Computed properties of NiAu2Si (I4/mmm)

NiAu2Si was modelled from NiCu2Si (I4/mmm) by replacing Cu by Au.

How was it computed?
The geometry is from r2SCAN (our DFT code, 500 eV cutoff) under symmetry constraints. Values from the hybrid HSE06 (our DFT code), PBEsol (our DFT code) and the machine-learned potential MACE-MPA-0 follow a separate relaxation.

Computing times, on virtual CPUs of a shared AMD EPYC server
Method | k-points | One run
r2SCAN (our DFT code) | 11×11×11 | 47 s on 1 CPU
r2SCAN (VASP) | 11×11×11 | not given
PBEsol (our DFT code) | 11×11×11 | 25 s on 1 CPU
r2SCAN+rVV10 (our DFT code) | 11×11×11 | 17 s on 1 CPU
HSE06 (our DFT code) | 9×9×9 | 32 s on 4 CPUs
MACE-MPA-0 | n/a | under 1 s on 1 CPU
PBEsol+DMFT (w2dynamics) | 16×16×16 | not given
One run is the wall time to compute the 4-atom cell from scratch, at fixed geometry with those k-points, plus any analysis of its bands, orbitals and charges, which differs between methods. DMFT's k-points and times are for primitive cells, which can have fewer atoms, and one run covers its bands and all the iterations of its loop.

A machine-learned potential finds that this structure, once disturbed, distorts and gains at least 149 meV per atom. The properties listed below are for a state with no moment on Ni. The Fermi velocity is from interpolated bands, which at times puts it 10 to 20% too low. HSE06 tends to make a metal's bands too wide and its moments too large, so a GGA is often nearer to measurement. The density of states is a broadened average over interpolated bands, and can be 20% or more from the value at the Fermi level itself.

Where are the atoms?
{"space_group": "I4/mmm (No. 139)", "abc_angstrom": [3.919, 3.919, 7.648], "angles": [90, 90, 90], "sites": [["Si", "2b", 0, 0, 0.5], ["Ni", "2a", 0, 0, 0], ["Au", "4d", 0, 0.5, 0.25]]}

What does the calculation predict?
Property | Method and value
Formation energy (eV/atom) | r2SCAN gives 0.172, HSE06 gives 0.141, PBEsol gives 0.048, MACE-MPA-0 gives 0.105
Volume per atom (Å³) | r2SCAN gives 14.68, HSE06 gives 14.66, PBEsol gives 14.44, MACE-MPA-0 gives 14.96
Density of states at E_F (states/eV per atom) | r2SCAN gives 0.51, HSE06 gives 0.35, PBEsol gives 0.55
Highest phonon at Γ (cm⁻¹) | HSE06 gives 206, PBEsol gives 209, MACE-MPA-0 gives 181
Mean Fermi velocity (10⁵ m/s) | r2SCAN gives 6.0, HSE06 gives 8.5, PBEsol gives 5.4

It has no band gap in r2SCAN. It has none in HSE06 either. BLYP in the program VASP has no result, as it relaxes the crystal to another structure. Dynamical mean-field theory (PBEsol+DMFT in w2dynamics; U = 8.5 eV and J = 0.93 eV on Ni d) describes the paramagnet at 600 K. Such results depend on U and J. The paramagnet is a Fermi liquid. It has a mass enhancement of 1.4 and no large unscreened d moment.

What is known of its stability?
At 0 K, PBEsol finds it unstable against strain. In r2SCAN it is unstable against its elements.